Relaxed structures: Mn2RuSi

Films of Mn2RuSi with (110) faces were cut to different thicknesses. Each has the bulk's composition, and bare surfaces. The in-plane lattice was held at the bulk's, and all atoms relaxed.

The (110) surface of Mn2RuSi (F-43m), 4.1 Å film, spin-polarized, relaxed in PBE (Quantum ESPRESSO):
8
Lattice="5.7868 0 0 0 4.0919 0 0 0 15.0448" pbc="T T F"
Mn 4.517 0 5.927
Si 1.342 0 6.363
Mn 2.762 2.046 6.525
Ru 0.059 2.046 6.774
Ru 2.953 0 8.271
Mn 5.655 0 8.52
Si 4.235 2.046 8.681
Mn 1.624 2.046 9.118
